Relaxed structures: In3GaAs3Sb

In In3GaAs3Sb, every Sb atom was replaced by P or Bi. Each began in the structure of In3GaAs3Sb, and the atoms and the lattice relaxed within its symmetry.

In3GaAs3Sb (Amm2), relaxed in PW91 (GPAW):
{"group": "Amm2", "cell": {"a": 4.371, "b": 8.747, "c": 12.377}, "sites": [["As", "2a", 0, 0, 0.9925], ["As", "4e", 0.5, 0.2395, 0.7543], ["Ga", "2b", 0.5, 0, 0.8764], ["In", "2b", 0.5, 0, 0.3642], ["In", "4d", 0, 0.2413, 0.1292], ["Sb", "2a", 0, 0, 0.4998]]}

In3GaAs3Sb (Amm2), relaxed in r2SCAN+D3(BJ)-ATM (our DFT code):
{"group": "Amm2", "cell": {"a": 4.306, "b": 8.628, "c": 12.212}, "sites": [["As", "2a", 0, 0, 0.9913], ["As", "4e", 0.5, 0.2383, 0.7548], ["Ga", "2b", 0.5, 0, 0.8761], ["In", "2b", 0.5, 0, 0.3638], ["In", "4d", 0, 0.2404, 0.1294], ["Sb", "2a", 0, 0, 0.5003]]}

In3GaAs3Sb (Amm2), relaxed in LDA (CP2K):
{"group": "Amm2", "cell": {"a": 4.28, "b": 8.569, "c": 12.116}, "sites": [["As", "2a", 0, 0, 0.9914], ["As", "4e", 0.5, 0.2386, 0.7547], ["Ga", "2b", 0.5, 0, 0.8763], ["In", "2b", 0.5, 0, 0.3642], ["In", "4d", 0, 0.2405, 0.1292], ["Sb", "2a", 0, 0, 0.5003]]}

In3GaAs3P (Amm2), relaxed in PBEsol (our DFT code):
{"group": "Amm2", "cell": {"a": 4.188, "b": 8.393, "c": 11.87}, "sites": [["As", "2a", 0, 0, 0.9906], ["As", "4e", 0.5, 0.2405, 0.7553], ["Ga", "2b", 0.5, 0, 0.8746], ["In", "2b", 0.5, 0, 0.3788], ["In", "4d", 0, 0.2464, 0.6228], ["P", "2a", 0, 0, 0.4998]]}

In3GaAs3P (Amm2), relaxed in r2SCAN+D3(BJ)-ATM (our DFT code):
{"group": "Amm2", "cell": {"a": 4.187, "b": 8.383, "c": 11.862}, "sites": [["As", "2a", 0, 0, 0.9904], ["As", "4e", 0.5, 0.2403, 0.7553], ["Ga", "2b", 0.5, 0, 0.8745], ["In", "2b", 0.5, 0, 0.3787], ["In", "4d", 0, 0.2465, 0.623], ["P", "2a", 0, 0, 0.4997]]}

In3GaAs3Bi (Amm2), relaxed in PW91 (GPAW):
{"group": "Amm2", "cell": {"a": 4.364, "b": 8.846, "c": 12.591}, "sites": [["As", "2a", 0, 0, 0.9916], ["As", "4e", 0.5, 0.2388, 0.7542], ["Bi", "2a", 0, 0, 0.5034], ["Ga", "2b", 0.5, 0, 0.8773], ["In", "2b", 0.5, 0, 0.3583], ["In", "4d", 0, 0.2341, 0.1305]]}

In3GaAs3Bi (Amm2), relaxed in r2SCAN+D3(BJ)-ATM (our DFT code):
{"group": "Amm2", "cell": {"a": 4.327, "b": 8.7, "c": 12.34}, "sites": [["As", "2a", 0, 0, 0.9914], ["As", "4e", 0.5, 0.2375, 0.7547], ["Bi", "2a", 0, 0, 0.5012], ["Ga", "2b", 0.5, 0, 0.8769], ["In", "2b", 0.5, 0, 0.3592], ["In", "4d", 0, 0.2364, 0.1309]]}

In3GaAs3Bi (Amm2), relaxed in LDA (CP2K):
{"group": "Amm2", "cell": {"a": 4.27, "b": 8.648, "c": 12.299}, "sites": [["As", "2a", 0, 0, 0.9914], ["As", "4e", 0.5, 0.2373, 0.7547], ["Bi", "2a", 0, 0, 0.5026], ["Ga", "2b", 0.5, 0, 0.8777], ["In", "2b", 0.5, 0, 0.3582], ["In", "4d", 0, 0.2351, 0.1304]]}
